Relaxed structures: WMoO6

The amount of N in WMoO6 was varied, by putting it in place of one O atom (next to 1 Mo) in cells of 32 and 16 atoms. In each cell the atoms and the lattice relaxed.

WMoO6 (P4/n), relaxed in PBEsol (VASP):
{"group": "P4/n", "origin": 2, "cell": {"a": 5.21, "c": 7.941}, "sites": [["Mo", "2c", 0.25, 0.25, 0.2128], ["O", "2c", 0.25, 0.25, 0.4939], ["O", "2c", 0.25, 0.25, 0.9949], ["O", "8g", 0.0468, 0.9518, 0.7516], ["W", "2c", 0.25, 0.25, 0.7145]]}

N substituting for O (next to 1 Mo) in WMoO6 (P4/n), 4.17% N, spin-polarized, relaxed in PBEsol (VASP):
{"group": "I4", "cell": {"a": 7.399, "c": 15.855}, "sites": [["Mo", "2a", 0, 0, 0.358], ["Mo", "2a", 0, 0, 0.8555], ["Mo", "4b", 0, 0.5, 0.1429], ["N", "2a", 0, 0, 0.7452], ["O", "2a", 0, 0, 0.2484], ["O", "2a", 0, 0, 0.4965], ["O", "2a", 0, 0, 0.9988], ["O", "4b", 0, 0.5, 0.0033], ["O", "4b", 0, 0.5, 0.2523], ["O", "8c", 0.0449, 0.749, 0.1265], ["O", "8c", 0.0452, 0.2494, 0.3747], ["O", "8c", 0.0455, 0.749, 0.6254], ["O", "8c", 0.0458, 0.2513, 0.8731], ["W", "2a", 0, 0, 0.1091], ["W", "2a", 0, 0, 0.6082], ["W", "4b", 0, 0.5, 0.3922]]}

N substituting for O (next to 1 Mo) in WMoO6 (P4/n), 8.33% N, spin-polarized, relaxed in PBEsol (VASP):
16
Lattice="5.3254 0 0 0 5.3254 0 0 0 7.9374" pbc="T T T"
O 2.663 0 0.022
Mo 0 2.663 1.699
O 1.341 1.326 1.963
O 3.988 1.322 1.963
O 1.337 4.003 1.963
O 3.985 4 1.963
W 2.663 0 2.252
O 0 2.663 3.946
O 2.663 0 4.023
W 0 2.663 5.711
O 1.339 1.328 5.97
O 3.99 1.323 5.97
O 1.335 4.002 5.97
O 3.986 3.998 5.97
Mo 2.663 0 6.224
N 0 2.663 7.888
